Relaxed structures: NbSi5C6

The amount of B in NbSi5C6 was varied, by putting it in place of one C atom (site 3 of 6) in cells of 48 and 12 atoms. In each cell the atoms and the lattice relaxed.

B substituting for C (site 3 of 6) in NbSi5C6 (P3m1), 4.17% B, relaxed in r2SCAN:
{"group": "P3m1", "cell": {"a": 6.233, "c": 15.732}, "sites": [["B", "1a", 0, 0, 0.2808], ["C", "1a", 0, 0, 0.954], ["C", "1b", "1/3", "2/3", 0.1147], ["C", "1b", "1/3", "2/3", 0.636], ["C", "1c", "2/3", "1/3", 0.4734], ["C", "1c", "2/3", "1/3", 0.7945], ["C", "3d", 0.0002, 0.5001, 0.954], ["C", "3d", 0.1665, 0.3331, 0.7945], ["C", "3d", 0.167, 0.334, 0.4769], ["C", "3d", 0.3337, 0.1669, 0.114], ["C", "3d", 0.3337, 0.1669, 0.6351], ["C", "3d", 0.5005, 0.0011, 0.2728], ["Nb", "1c", "2/3", "1/3", 0.3304], ["Nb", "3d", 0.1736, 0.3472, 0.3405], ["Si", "1a", 0, 0, 0.1528], ["Si", "1a", 0, 0, 0.8334], ["Si", "1b", "1/3", "2/3", 0.5148], ["Si", "1b", "1/3", "2/3", 0.9934], ["Si", "1c", "2/3", "1/3", 0.6738], ["Si", "3d", 0.0001, 0.5001, 0.8333], ["Si", "3d", 0.1666, 0.3331, 0.6737], ["Si", "3d", 0.3333, 0.1667, 0.9932], ["Si", "3d", 0.3355, 0.1677, 0.5132], ["Si", "3d", 0.5004, 0.0008, 0.1532]]}

B substituting for C (site 3 of 6) in NbSi5C6 (P3m1), 4.17% B, relaxed in PBEsol:
{"group": "P3m1", "cell": {"a": 6.223, "c": 15.712}, "sites": [["B", "1a", 0, 0, 0.2809], ["C", "1a", 0, 0, 0.954], ["C", "1b", "1/3", "2/3", 0.1149], ["C", "1b", "1/3", "2/3", 0.6357], ["C", "1c", "2/3", "1/3", 0.473], ["C", "1c", "2/3", "1/3", 0.7944], ["C", "3d", 0.0002, 0.5001, 0.9541], ["C", "3d", 0.1665, 0.3331, 0.7943], ["C", "3d", 0.1669, 0.3339, 0.4764], ["C", "3d", 0.3337, 0.1669, 0.6348], ["C", "3d", 0.3338, 0.1669, 0.1142], ["C", "3d", 0.5005, 0.0009, 0.2734], ["Nb", "1c", "2/3", "1/3", 0.3316], ["Nb", "3d", 0.1738, 0.3477, 0.3409], ["Si", "1a", 0, 0, 0.1528], ["Si", "1a", 0, 0, 0.8333], ["Si", "1b", "1/3", "2/3", 0.5144], ["Si", "1b", "1/3", "2/3", 0.9936], ["Si", "1c", "2/3", "1/3", 0.6735], ["Si", "3d", 0.0001, 0.5001, 0.8332], ["Si", "3d", 0.1665, 0.333, 0.6734], ["Si", "3d", 0.3334, 0.1667, 0.9933], ["Si", "3d", 0.3358, 0.1679, 0.5127], ["Si", "3d", 0.5004, 0.0009, 0.1535]]}

B substituting for C (site 3 of 6) in NbSi5C6 (P3m1), 16.7% B, relaxed in r2SCAN:
12
Lattice="1.5611 2.7038 0 -3.1221 0 0 0 0 15.9155" pbc="T T T"
C -1.561 0.901 1.75
Si 0 1.803 2.369
B 0 1.803 4.388
Nb 0 0 5.465
C 0 0 7.628
Si -1.561 0.901 8.221
C -1.561 0.901 10.132
Si 0 0 10.74
C 0 0 12.635
Si 0 1.803 13.25
C 0 1.803 15.144
Si -1.561 0.901 15.766

B substituting for C (site 3 of 6) in NbSi5C6 (P3m1), 16.7% B, relaxed in PBEsol:
12
Lattice="1.5581 2.6986 0 -3.1161 0 0 0 0 15.8989" pbc="T T T"
C -1.558 0.9 1.751
Si 0 1.799 2.369
B 0 1.799 4.386
Nb 0 0 5.473
C 0 0 7.616
Si -1.558 0.9 8.207
C -1.558 0.9 10.117
Si 0 0 10.725
C 0 0 12.62
Si 0 1.799 13.235
C 0 1.799 15.129
Si -1.558 0.9 15.751
